Relaxed structures: SrPd2S4

One point defect at a time was put into SrPd2S4: Sr vacancy; S-on-Pd antisite (site 1 of 2). The perfect cell has 28 atoms. Its lattice was held, and the atoms relaxed.

SrPd2S4 (P21/m), relaxed in r2SCAN (VASP):
{"group": "P2_1/m", "cell": {"a": 6.559, "b": 6.778, "c": 7.043, "beta": 108.17}, "sites": [["Pd", "2a", 0, 0, 0], ["Pd", "2e", 0.4775, 0.25, 0.9891], ["S", "2e", 0.0356, 0.75, 0.7826], ["S", "2e", 0.1911, 0.25, 0.4995], ["S", "4f", 0.37, 0.5083, 0.1581], ["Sr", "2e", 0.3021, 0.75, 0.5035]]}

SrPd2S4 (P21/m), relaxed in PBEsol (Quantum ESPRESSO):
{"group": "P2_1/m", "cell": {"a": 6.453, "b": 6.733, "c": 6.963, "beta": 108.52}, "sites": [["Pd", "2a", 0, 0, 0], ["Pd", "2e", 0.4741, 0.25, 0.9883], ["S", "2e", 0.0372, 0.75, 0.7833], ["S", "2e", 0.2008, 0.25, 0.5028], ["S", "4f", 0.3735, 0.509, 0.1619], ["Sr", "2e", 0.299, 0.75, 0.5015]]}

SrPd2S4 (P21/m), relaxed in LDA (SIESTA):
{"group": "P2_1/m", "cell": {"a": 6.382, "b": 6.653, "c": 6.946, "beta": 109.28}, "sites": [["Pd", "2a", 0, 0, 0], ["Pd", "2e", 0.4703, 0.25, 0.9841], ["S", "2e", 0.0413, 0.75, 0.784], ["S", "2e", 0.2043, 0.25, 0.5071], ["S", "4f", 0.3778, 0.507, 0.1667], ["Sr", "2e", 0.2921, 0.75, 0.4962]]}

A neutral Sr vacancy in SrPd2S4 (P21/m), 28-atom cell, relaxed in r2SCAN (VASP):
27
Lattice="4.3565 0 6.6962 -6.5587 6.7782 -0.0063 -6.5587 -6.7782 -0.0063" pbc="T T T"
Pd -6.554 -3.35 0.049
Pd -9.727 1.695 0.03
Pd -6.554 6.739 0.049
S -4.459 0.058 1.032
S -4.459 3.331 1.032
S -4.456 -3.44 1.059
S -11.015 0.051 1.053
S -7.273 -1.636 1.482
S -7.273 5.025 1.482
Sr -3.162 -1.891 3.306
S 0.167 -1.906 3.332
S -6.392 -1.483 3.326
Sr -5.735 1.695 3.325
Sr -3.162 5.28 3.306
S -8.88 1.695 3.438
S -2.323 1.695 3.424
S -1.508 1.695 5.243
S -1.509 -5.084 5.325
S -4.277 -0.058 5.597
S -4.277 3.447 5.597
S -4.255 -3.331 5.654
S 2.304 -0.058 5.66
Pd -5.59 -1.688 6.604
Pd 0.969 -1.701 6.61
Pd -2.171 -0.044 6.628
Pd 1.154 1.695 6.647
Pd -2.171 3.433 6.628

A neutral Sr vacancy in SrPd2S4 (P21/m), 28-atom cell, relaxed in PBEsol (Quantum ESPRESSO):
27
Lattice="4.2605 0 6.5899 -6.453 6.7332 0.0191 -6.453 -6.7332 0.0191" pbc="T T T"
Pd -6.429 -3.31 0.084
Pd -9.561 1.683 0.098
Pd -6.429 6.677 0.084
S -4.384 0.082 1.028
S -4.384 3.284 1.028
S -4.368 -3.411 1.123
S -10.821 0.045 1.142
S -7.151 -1.602 1.483
S -7.151 4.969 1.483
S 0.237 -1.938 3.302
Sr -3.074 -1.8 3.291
S -6.216 -1.429 3.321
Sr -5.699 1.683 3.288
S -2.459 1.683 3.333
Sr -3.074 5.166 3.291
S -8.854 1.683 3.454
S -1.499 1.683 5.118
S -1.498 -5.05 5.287
S 2.253 -0.074 5.548
S -4.267 -0.049 5.526
S -4.267 3.416 5.526
S -4.2 -3.293 5.567
Pd -5.554 -1.679 6.529
Pd 0.899 -1.687 6.509
Pd -2.176 -0.015 6.532
Pd 1.152 1.683 6.545
Pd -2.176 3.382 6.532

A neutral Sr vacancy in SrPd2S4 (P21/m), 28-atom cell, relaxed in LDA (SIESTA):
27
Lattice="4.1609 0 6.511 -6.382 6.653 0.0705 -6.382 -6.653 0.0705" pbc="T T T"
Pd -6.373 -3.277 0.13
Pd -6.373 6.603 0.13
Pd -9.446 1.663 0.203
S -4.323 0.073 1.095
S -4.323 3.253 1.095
S -4.33 -3.374 1.195
S -10.711 0.047 1.265
S -7.103 -1.578 1.516
S -7.103 4.904 1.516
S 0.22 -1.899 3.298
Sr -3.016 -1.744 3.326
Sr -5.692 1.663 3.284
S -2.468 1.663 3.286
Sr -3.016 5.071 3.326
S -6.162 -1.427 3.368
S -8.827 1.663 3.463
S -1.462 1.663 5.074
S -1.507 -4.99 5.249
S 2.152 -0.073 5.447
S -4.23 -3.253 5.517
S -4.278 -0.032 5.497
S -4.278 3.359 5.497
Pd 0.821 -1.677 6.454
Pd -5.561 -1.649 6.524
Pd -2.201 0.005 6.51
Pd 1.101 1.663 6.514
Pd -2.201 3.322 6.51

A neutral S-on-Pd antisite (site 1 of 2) in SrPd2S4 (P21/m), 28-atom cell, relaxed in r2SCAN (VASP):
{"group": "P-1", "cell": {"a": 7.989, "b": 9.432, "c": 9.432, "alpha": 91.89, "beta": 112.32, "gamma": 112.32}, "sites": [["Pd", "1g", 0, 0.5, 0.5], ["Pd", "2i", 0.0055, 0.7457, 0.2587], ["Pd", "2i", 0.0078, 0.3707, 0.1191], ["Pd", "2i", 0.0101, 0.8707, 0.6221], ["S", "1a", 0, 0, 0], ["S", "2i", 0.1558, 0.1414, 0.6459], ["S", "2i", 0.1564, 0.3974, 0.3893], ["S", "2i", 0.1606, 0.6399, 0.1486], ["S", "2i", 0.1666, 0.8941, 0.8917], ["S", "2i", 0.2201, 0.5052, 0.7514], ["S", "2i", 0.2252, 0.9956, 0.2652], ["S", "2i", 0.4954, 0.9697, 0.7136], ["S", "2i", 0.4987, 0.4709, 0.2207], ["Sr", "2i", 0.4939, 0.2262, 0.9745], ["Sr", "2i", 0.4984, 0.2762, 0.5269]]}

A neutral S-on-Pd antisite (site 1 of 2) in SrPd2S4 (P21/m), 28-atom cell, relaxed in PBEsol (Quantum ESPRESSO):
{"group": "P-1", "cell": {"a": 7.847, "b": 9.326, "c": 9.326, "alpha": 92.43, "beta": 111.96, "gamma": 111.96}, "sites": [["Pd", "1g", 0, 0.5, 0.5], ["Pd", "2i", 0.0051, 0.7447, 0.2598], ["Pd", "2i", 0.0081, 0.3694, 0.1175], ["Pd", "2i", 0.0109, 0.8703, 0.6222], ["S", "1a", 0, 0, 0], ["S", "2i", 0.1594, 0.1419, 0.6455], ["S", "2i", 0.1596, 0.3973, 0.3888], ["S", "2i", 0.1642, 0.6396, 0.1494], ["S", "2i", 0.1711, 0.8951, 0.8928], ["S", "2i", 0.2205, 0.5069, 0.7519], ["S", "2i", 0.223, 0.9949, 0.2645], ["S", "2i", 0.4923, 0.9727, 0.7168], ["S", "2i", 0.494, 0.4729, 0.2232], ["Sr", "2i", 0.4921, 0.227, 0.9735], ["Sr", "2i", 0.4994, 0.7248, 0.4751]]}

A neutral S-on-Pd antisite (site 1 of 2) in SrPd2S4 (P21/m), 28-atom cell, relaxed in LDA (SIESTA):
{"group": "P-1", "cell": {"a": 7.727, "b": 9.219, "c": 9.219, "alpha": 92.38, "beta": 111.49, "gamma": 111.49}, "sites": [["Pd", "1g", 0, 0.5, 0.5], ["Pd", "2i", 0.0052, 0.744, 0.2602], ["Pd", "2i", 0.0127, 0.3699, 0.118], ["Pd", "2i", 0.0147, 0.8706, 0.6225], ["S", "1a", 0, 0, 0], ["S", "2i", 0.1643, 0.1433, 0.6449], ["S", "2i", 0.1646, 0.3967, 0.3902], ["S", "2i", 0.1691, 0.641, 0.1484], ["S", "2i", 0.1768, 0.8935, 0.8935], ["S", "2i", 0.2203, 0.5093, 0.7538], ["S", "2i", 0.2229, 0.9961, 0.2674], ["S", "2i", 0.4875, 0.9723, 0.7167], ["S", "2i", 0.4895, 0.4725, 0.2229], ["Sr", "2i", 0.4848, 0.2275, 0.9741], ["Sr", "2i", 0.4941, 0.7251, 0.4759]]}
